Computed properties of TiRuO3 (R-3m)

The starting structure is that of BiFeO3 (R-3m), with Fe replaced by Ru and Bi replaced by Ti.

Method
Our DFT code relaxed the cell in PBEsol, with our DFT code's soft PAW datasets, plane waves to 420 eV, Gaussian smearing of 0.1 eV. That geometry also served for AM05+U+SOC (VASP; U = 4.2 eV on Ti d, U = 3.1 eV on V d, U = 4 eV on Fe d) and PBEsol+U (VASP; U = 3 eV on Ti d, U = 3.25 eV on V d, U = 4 eV on Fe d).

Computing times, on virtual CPUs of a shared AMD EPYC server
Method | k-points | One run
PBEsol (our DFT code) | 10×10×10 | 29 s on 1 CPU
AM05+U+SOC (VASP) | 10×10×10 | not given
PBEsol+U (VASP) | 10×10×10 | not given
r2SCAN (VASP) | 10×10×10 | not given
v2-sregTM (VASP) | 10×10×10 | not given
One run is the wall time to compute the 5-atom cell from scratch, at fixed geometry with those k-points, plus any analysis of its bands, orbitals and charges, which differs between methods.

A machine-learned potential finds that this structure, once disturbed, distorts and gains at least 956 meV per atom. PBEsol often misses the gap of magnetic compounds like this one. The density of states is a broadened average over interpolated bands, and can be 20% or more from the value at the Fermi level itself. The spins were started parallel, and another order may lie lower.

Structure
data_TiRuO3
_symmetry_space_group_name_H-M 'R-3m'
_symmetry_Int_Tables_number 166
_cell_length_a 4.757
_cell_length_b 4.757
_cell_length_c 8.09
_cell_angle_alpha 90
_cell_angle_beta 90
_cell_angle_gamma 120
loop_
_atom_site_label
_atom_site_fract_x
_atom_site_fract_y
_atom_site_fract_z
O1 0 0.5 0
Ti1 0 0 0
Ru1 0 0 0.5

Stability
At 0 K, PBEsol finds it unstable, with imaginary vibration at the zone centre (down to 507i cm⁻¹).

Properties
Method | Formation energy (eV/atom) | Spin moment per atom (μB) | Volume per atom (Å³) | Density of states at E_F (states/eV per atom)
PBEsol | −0.952 | 0.04 | 10.57 | 0.64
AM05+U+SOC | n/a | 0.00 | n/a | 0.56
PBEsol+U | n/a | 0.00 | n/a | 0.55

It has no band gap in PBEsol, and the states at the Fermi level are mainly Ti d and Ru d. In VASP, PBEsol gives a density of states at E_F of 0.56 states/eV per atom. The hybrid HSE06 in our DFT code has no result, as its electronic state failed the program's own checks. The hybrid HSE06 in the program VASP has no result, as it failed a test of convergence.